Relaxed structures: Ba2LaAg3O6

Biaxial strain was applied to Ba2LaAg3O6 in the (110) plane. Positive strain is tensile. Indices refer to the conventional cell of the ordered crystal (P4/mmm). The atoms and the rest of the lattice relaxed, so that the only stress is the imposed one.

Ba2LaAg3O6 (P4/mmm), +1.5% biaxial strain in the (110) plane, relaxed in PBEsol (VASP):
{"group": "Cmmm", "cell": {"a": 5.718, "b": 5.875, "c": 12.531}, "sites": [["Ag", "2a", 0, 0, 0], ["Ag", "4k", 0, 0, 0.3622], ["Ba", "4l", 0, 0.5, 0.2009], ["La", "2c", 0, 0.5, 0.5], ["O", "4k", 0, 0, 0.1608], ["O", "8m", 0.25, 0.25, 0.3781]]}

Ba2LaAg3O6 (P4/mmm), +3% biaxial strain in the (110) plane, relaxed in PBEsol (VASP):
{"group": "Cmmm", "cell": {"a": 5.65, "b": 5.962, "c": 12.716}, "sites": [["Ag", "2a", 0, 0, 0], ["Ag", "4k", 0, 0, 0.3619], ["Ba", "4l", 0, 0.5, 0.2015], ["La", "2c", 0, 0.5, 0.5], ["O", "4k", 0, 0, 0.1595], ["O", "8m", 0.25, 0.25, 0.3794]]}

Ba2LaAg3O6 (P4/mmm), +4.5% biaxial strain in the (110) plane, relaxed in PBEsol (VASP):
{"group": "Cmmm", "cell": {"a": 5.584, "b": 6.049, "c": 12.902}, "sites": [["Ag", "2a", 0, 0, 0], ["Ag", "4k", 0, 0, 0.3622], ["Ba", "4l", 0, 0.5, 0.2019], ["La", "2c", 0, 0.5, 0.5], ["O", "4k", 0, 0, 0.1581], ["O", "8m", 0.25, 0.25, 0.3806]]}

Ba2LaAg3O6 (P4/mmm), +4.5% biaxial strain in the (110) plane, other dimensions held, relaxed in PBEsol (VASP):
{"group": "Cmmm", "cell": {"a": 5.789, "b": 6.049, "c": 12.902}, "sites": [["Ag", "2a", 0, 0, 0], ["Ag", "4k", 0, 0, 0.3642], ["Ba", "4l", 0, 0.5, 0.2031], ["La", "2c", 0, 0.5, 0.5], ["O", "4k", 0, 0, 0.1586], ["O", "8m", 0.25, 0.25, 0.3812]]}
